Relaxed structures: La3AuAg3

Films of La3AuAg3 with (100) faces were cut to different thicknesses. Each has the bulk's composition, and bare surfaces. Indices refer to the conventional cell of the ordered crystal (Imm2). The in-plane lattice was held at the bulk's, and all atoms relaxed.

La3AuAg3 (Imm2), relaxed in PBEsol:
{"group": "Imm2", "cell": {"a": 3.711, "b": 4.711, "c": 20.463}, "sites": [["Ag", "2a", 0, 0, 0.1744], ["Ag", "2a", 0, 0, 0.4571], ["Ag", "2b", 0, 0.5, 0.2479], ["Au", "2b", 0, 0.5, 0.3807], ["La", "2a", 0, 0, 0.001], ["La", "2a", 0, 0, 0.6251], ["La", "2b", 0, 0.5, 0.8189]]}

The (100) surface of La3AuAg3 (Imm2), 5.6 Å film, relaxed in r2SCAN:
21
Lattice="4.6996 0 0 0 20.7516 0 0 0 16.7112" pbc="T T F"
Ag 2.35 0.875 6.398
Ag 0 5.263 6.416
Ag 2.35 6.798 6.498
Au 0 2.497 6.629
La 2.35 10.297 6.551
La 2.35 18.188 6.585
La 0 14.125 6.689
La 2.35 3.781 8.356
La 0 7.751 8.356
Ag 0 11.184 8.356
Au 2.35 12.809 8.356
Ag 2.35 15.604 8.356
Ag 0 17.156 8.356
La 0 20.747 8.356
La 0 14.125 10.023
Au 0 2.497 10.082
La 2.35 18.188 10.126
Ag 2.35 6.798 10.213
La 2.35 10.297 10.16
Ag 2.35 0.875 10.314
Ag 0 5.263 10.296

The (100) surface of La3AuAg3 (Imm2), 5.6 Å film, relaxed in PBEsol:
21
Lattice="4.7113 0 0 0 20.4634 0 0 0 16.7112" pbc="T T F"
Ag 2.356 0.854 6.505
Ag 0 5.18 6.562
Ag 2.356 6.688 6.643
La 2.356 10.163 6.582
La 2.356 17.929 6.602
Au 0 2.431 6.669
La 0 13.96 6.729
La 2.356 3.689 8.356
La 0 7.711 8.356
Ag 0 11.067 8.356
Au 2.356 12.642 8.356
Ag 2.356 15.404 8.356
Ag 0 16.927 8.356
La 0 20.42 8.356
Au 0 2.431 10.043
La 0 13.96 9.982
Ag 0 5.18 10.15
Ag 2.356 6.688 10.069
La 2.356 10.163 10.13
La 2.356 17.929 10.11
Ag 2.356 0.854 10.206

The (100) surface of La3AuAg3 (Imm2), 7.4 Å film, relaxed in r2SCAN:
28
Lattice="4.6996 0 0 0 20.7516 0 0 0 18.5669" pbc="T T F"
Ag 2.35 0.827 6.399
Ag 0 5.275 6.425
Ag 2.35 6.845 6.504
La 2.35 10.283 6.523
Au 0 2.471 6.597
La 2.35 18.184 6.555
La 0 14.169 6.749
La 2.35 3.767 8.215
Ag 0 11.238 8.203
Au 2.35 12.823 8.241
Ag 0 17.138 8.224
La 0 -0.001 8.344
Ag 2.35 15.599 8.32
La 0 7.752 8.37
Ag 0 5.223 10.246
La 2.35 10.375 10.223
La 2.35 18.128 10.197
Au 0 2.447 10.326
Ag 2.35 6.762 10.343
Ag 2.35 0.863 10.363
La 0 14.142 10.352
La 2.35 3.793 11.818
La 0 7.809 12.012
Au 2.35 12.846 11.97
La 0 20.658 12.044
Ag 2.35 15.651 12.141
Ag 0 17.221 12.063
Ag 0 11.202 12.168

The (100) surface of La3AuAg3 (Imm2), 7.4 Å film, relaxed in PBEsol:
28
Lattice="4.7113 0 0 0 20.4634 0 0 0 18.5669" pbc="T T F"
Ag 2.356 0.811 6.539
Ag 0 5.199 6.583
La 2.356 10.153 6.6
La 2.356 17.898 6.645
Au 0 2.413 6.678
Ag 2.356 6.74 6.658
La 0 14.004 6.854
La 2.356 3.701 8.236
Ag 0 11.103 8.262
Au 2.356 12.642 8.304
Ag 0 16.898 8.322
La 0 7.708 8.384
Ag 2.356 15.391 8.42
La 0 20.416 8.363
Ag 0 5.159 10.147
Ag 2.356 6.666 10.245
La 2.356 10.184 10.204
La 2.356 17.94 10.183
Ag 2.356 0.872 10.305
Au 0 2.41 10.263
La 0 13.933 10.331
La 2.356 3.772 11.713
La 0 7.667 11.921
Au 2.356 12.645 11.889
Ag 0 16.972 11.909
Ag 0 11.043 12.028
Ag 2.356 15.431 11.984
La 0 20.384 11.967

The (100) surface of La3AuAg3 (Imm2), 9.3 Å film, relaxed in r2SCAN:
35
Lattice="4.6996 0 0 0 20.7516 0 0 0 20.4225" pbc="T T F"
Ag 2.35 0.841 6.322
Ag 0 5.277 6.355
Ag 2.35 6.854 6.444
La 2.35 10.312 6.416
La 2.35 18.178 6.484
Au 0 2.492 6.559
La 0 14.144 6.599
Ag 0 11.175 8.146
Au 2.35 12.828 8.136
La 2.35 3.76 8.213
Ag 2.35 15.595 8.218
Ag 0 17.167 8.167
La 0 0.03 8.268
La 0 7.731 8.297
Ag 2.35 0.876 10.211
Au 0 2.472 10.211
Ag 0 5.209 10.211
Ag 2.35 6.763 10.211
La 2.35 10.501 10.211
La 0 14.113 10.211
La 2.35 18.036 10.211
La 0 7.731 12.126
La 0 0.03 12.155
La 2.35 3.76 12.209
Ag 2.35 15.595 12.205
Ag 0 11.175 12.277
Au 2.35 12.828 12.286
Ag 0 17.167 12.256
La 0 14.144 13.823
Au 0 2.492 13.863
La 2.35 18.178 13.939
Ag 2.35 6.854 13.978
La 2.35 10.312 14.006
Ag 2.35 0.841 14.101
Ag 0 5.277 14.067

The (100) surface of La3AuAg3 (Imm2), 9.3 Å film, relaxed in PBEsol:
35
Lattice="4.7113 0 0 0 20.4634 0 0 0 20.4225" pbc="T T F"
La 2.356 10.157 6.52
Ag 2.356 0.825 6.551
Ag 0 5.208 6.582
La 2.356 17.896 6.596
Au 0 2.431 6.709
Ag 2.356 6.748 6.687
La 0 13.978 6.731
Ag 0 11.062 8.208
Au 2.356 12.638 8.21
La 2.356 3.708 8.286
Ag 2.356 15.384 8.341
Ag 0 16.911 8.269
La 0 7.708 8.399
La 0 20.419 8.361
Ag 2.356 0.914 10.211
Au 0 2.436 10.211
Ag 0 5.148 10.211
Ag 2.356 6.634 10.211
La 2.356 10.265 10.211
La 0 13.913 10.211
La 2.356 17.888 10.211
La 0 7.708 12.024
La 2.356 3.708 12.137
Ag 2.356 15.384 12.082
La 0 20.419 12.062
Ag 0 11.062 12.214
Au 2.356 12.638 12.213
Ag 0 16.911 12.154
Au 0 2.431 13.714
Ag 2.356 6.748 13.736
La 0 13.978 13.691
Ag 0 5.208 13.841
La 2.356 17.896 13.827
Ag 2.356 0.825 13.872
La 2.356 10.157 13.902
